Relaxed structures: Mg4ZnSe5

In Mg4ZnSe5, every Se atom was replaced by S or Te. Each began in the structure of Mg4ZnSe5, and the atoms and the lattice relaxed within its symmetry.

Mg4ZnSe5 (R3m), relaxed in PBEsol (VASP):
{"group": "R3m", "cell": {"a": 4.15, "c": 51.03}, "sites": [["Mg", "3a", 0, 0, 0.0001], ["Mg", "3a", 0, 0, 0.1979], ["Mg", "3a", 0, 0, 0.4013], ["Mg", "3a", 0, 0, 0.599], ["Se", "3a", 0, 0, 0.1474], ["Se", "3a", 0, 0, 0.3509], ["Se", "3a", 0, 0, 0.5487], ["Se", "3a", 0, 0, 0.7517], ["Se", "3a", 0, 0, 0.9498], ["Zn", "3a", 0, 0, 0.7996]]}

Mg4ZnSe5 (R3m), relaxed in vdW-DF2 (SIESTA):
{"group": "R3m", "cell": {"a": 4.295, "c": 52.545}, "sites": [["Mg", "3a", 0, 0, 0.199], ["Mg", "3a", 0, 0, 0.4006], ["Mg", "3a", 0, 0, 0.5995], ["Mg", "3a", 0, 0, 0], ["Se", "3a", 0, 0, 0.1486], ["Se", "3a", 0, 0, 0.3503], ["Se", "3a", 0, 0, 0.5492], ["Se", "3a", 0, 0, 0.7502], ["Se", "3a", 0, 0, 0.9497], ["Zn", "3a", 0, 0, 0.7992]]}

Mg4ZnS5 (R3m), relaxed in PBEsol (VASP):
{"group": "R3m", "cell": {"a": 3.948, "c": 48.53}, "sites": [["Mg", "3a", 0, 0, 0.0001], ["Mg", "3a", 0, 0, 0.1979], ["Mg", "3a", 0, 0, 0.4013], ["Mg", "3a", 0, 0, 0.599], ["S", "3a", 0, 0, 0.1474], ["S", "3a", 0, 0, 0.3509], ["S", "3a", 0, 0, 0.5486], ["S", "3a", 0, 0, 0.7517], ["S", "3a", 0, 0, 0.9498], ["Zn", "3a", 0, 0, 0.7995]]}

Mg4ZnS5 (R3m), relaxed in r2SCAN (VASP):
{"group": "R3m", "cell": {"a": 3.957, "c": 48.562}, "sites": [["Mg", "3a", 0, 0, 0.0001], ["Mg", "3a", 0, 0, 0.1981], ["Mg", "3a", 0, 0, 0.4012], ["Mg", "3a", 0, 0, 0.5991], ["S", "3a", 0, 0, 0.1477], ["S", "3a", 0, 0, 0.3508], ["S", "3a", 0, 0, 0.5487], ["S", "3a", 0, 0, 0.7514], ["S", "3a", 0, 0, 0.9497], ["Zn", "3a", 0, 0, 0.7995]]}

Mg4ZnS5 (R3m), relaxed in vdW-DF2 (SIESTA):
{"group": "R3m", "cell": {"a": 4.073, "c": 49.868}, "sites": [["Mg", "3a", 0, 0, 0], ["Mg", "3a", 0, 0, 0.1988], ["Mg", "3a", 0, 0, 0.4007], ["Mg", "3a", 0, 0, 0.5994], ["S", "3a", 0, 0, 0.1486], ["S", "3a", 0, 0, 0.3504], ["S", "3a", 0, 0, 0.5491], ["S", "3a", 0, 0, 0.7504], ["S", "3a", 0, 0, 0.9497], ["Zn", "3a", 0, 0, 0.7993]]}

Mg4ZnTe5 (R3m), relaxed in PBEsol (VASP):
{"group": "R3m", "cell": {"a": 4.492, "c": 55.391}, "sites": [["Mg", "3a", 0, 0, 0.4012], ["Mg", "3a", 0, 0, 0.5986], ["Mg", "3a", 0, 0, 0.8024], ["Mg", "3a", 0, 0, 0.9999], ["Te", "3a", 0, 0, 0.0502], ["Te", "3a", 0, 0, 0.2479], ["Te", "3a", 0, 0, 0.4514], ["Te", "3a", 0, 0, 0.6489], ["Te", "3a", 0, 0, 0.8528], ["Zn", "3a", 0, 0, 0.2003]]}

Mg4ZnTe5 (R3m), relaxed in vdW-DF2 (SIESTA):
{"group": "R3m", "cell": {"a": 4.666, "c": 57.033}, "sites": [["Mg", "3a", 0, 0, 0.1988], ["Mg", "3a", 0, 0, 0.4008], ["Mg", "3a", 0, 0, 0.5993], ["Mg", "3a", 0, 0, 0], ["Te", "3a", 0, 0, 0.1484], ["Te", "3a", 0, 0, 0.3503], ["Te", "3a", 0, 0, 0.549], ["Te", "3a", 0, 0, 0.7506], ["Te", "3a", 0, 0, 0.9496], ["Zn", "3a", 0, 0, 0.7995]]}

Mg4ZnS5 (R3m), held on the lattice of Mg4ZnSe5, relaxed in PBEsol (VASP):
{"group": "R3m", "cell": {"a": 4.15, "c": 51.03}, "sites": [["Mg", "3a", 0, 0, 0.4009], ["Mg", "3a", 0, 0, 0.5984], ["Mg", "3a", 0, 0, 0.802], ["Mg", "3a", 0, 0, 0.9997], ["S", "3a", 0, 0, 0.0502], ["S", "3a", 0, 0, 0.2483], ["S", "3a", 0, 0, 0.4514], ["S", "3a", 0, 0, 0.649], ["S", "3a", 0, 0, 0.8527], ["Zn", "3a", 0, 0, 0.2011]]}

Mg4ZnS5 (R3m), held on the lattice of Mg4ZnSe5, relaxed in vdW-DF2 (SIESTA):
{"group": "R3m", "cell": {"a": 4.295, "c": 52.543}, "sites": [["Mg", "3a", 0, 0, 0.4005], ["Mg", "3a", 0, 0, 0.5994], ["Mg", "3a", 0, 0, 0.801], ["Mg", "3a", 0, 0, 0], ["S", "3a", 0, 0, 0.0502], ["S", "3a", 0, 0, 0.2498], ["S", "3a", 0, 0, 0.4508], ["S", "3a", 0, 0, 0.6497], ["S", "3a", 0, 0, 0.8513], ["Zn", "3a", 0, 0, 0.201]]}
